Tetragonal Na2YGaS4 from first principles

This crystal was modelled from Na2InGaSe4 (I-4) by replacing Se by S, then replacing In by Y. Relaxed with PBEsol (our DFT code) in place of PBEsol (VASP), this cell has proportions that differ by 2%, so its geometry is uncertain.

Structure relaxed by r2SCAN in our DFT code. Also run on that structure: G0W0@PBEsol (VASP). Relaxed separately: PBEsol (VASP).

Computing times, on virtual CPUs of a shared AMD EPYC server
Method | k-points | One run
r2SCAN (our DFT code) | 5×5×5 | 47 s on 1 CPU
PBEsol (VASP) | 5×5×5 | not given
r2SCAN+D3(BJ) (our DFT code) | 5×5×5 | 22 s on 1 CPU
HISS (our DFT code) | 3×3×3 | 33 s on 1 CPU
HSE06 (our DFT code) | 3×3×3 | 31 s on 1 CPU
G0W0@PBEsol (VASP) | 3×3×3 | not given
evGW@r2SCAN (VASP) | 3×3×3 | not given
G0W0+BSE (VASP) | 6×6×6 | not given
One run is the wall time to compute the 8-atom cell from scratch, at fixed geometry with those k-points, plus any analysis of its bands, orbitals and charges, which differs between methods. The time of a method with +BSE in its name includes its semilocal bands and screening, but not the run whose gap it borrows.

The G0W0@PBEsol gap is rough, as its basis and k-mesh aren't fully converged. The formation energy's elemental references include the S8 molecule.

Band gap (eV): r2SCAN gives 3.33, G0W0@PBEsol gives 4.59, PBEsol gives 2.83
Formation energy (eV/atom): r2SCAN gives −1.491, PBEsol gives −1.252
Volume per atom (Å³): r2SCAN gives 26.35, PBEsol gives 25.38
Mean static permittivity: r2SCAN gives 7.1, PBEsol gives 8.2
Harmonic-mean electron mass (m_e): r2SCAN gives 0.765, PBEsol gives 0.820
Harmonic-mean hole mass (m_e): r2SCAN gives 2.72

In r2SCAN the gap is indirect; the valence edge is mainly S p; the conduction edge is mainly Y d and Ga s. evGW@r2SCAN tends to overestimate gaps. The self-consistent evGW@r2SCAN in the program VASP gives a band gap of 5.51 eV. LDA in our DFT code has no result, as it relaxes the crystal to another structure. Local-orbital LDA in the program SIESTA has no result, as it relaxes the crystal to another structure. Excitons were added by the Bethe-Salpeter equation (G0W0+BSE, in VASP), on r2SCAN bands moved rigidly to the gap of G0W0@PBEsol. In tests, such excitons' binding energies lay 10 to 90% above those of published calculations. The ions are held still. In a polar crystal their screening weakens the real binding, at times severalfold if it is well under 1 eV. The equation's k-mesh and limited bands can put its refractive index 5% off, or 10% near the absorption edge. Too narrow a borrowed gap puts the excitons too low by as much, and an index too high. In G0W0+BSE, the lowest direct exciton's binding energy is 0.71 eV, the lowest bright exciton's energy is 3.98 eV and the mean refractive index at 589 nm is 2.13. The binding energy counts from the smallest direct gap, and that exciton is dark or weak.

At 0 K, r2SCAN finds no imaginary vibration at the zone centre, though PBEsol finds almost no stiffness against one strain.

Tetragonal, I-4 (No. 82), with a = 6.439 Å, c = 10.170 Å
Na 2a (0, 0, 0), 2d (1/2, 0, 1/4)
Ga 2c (0, 1/2, 1/4)
S 8g (0.206, 0.277, 0.3670)
Y 2b (0, 0, 1/2)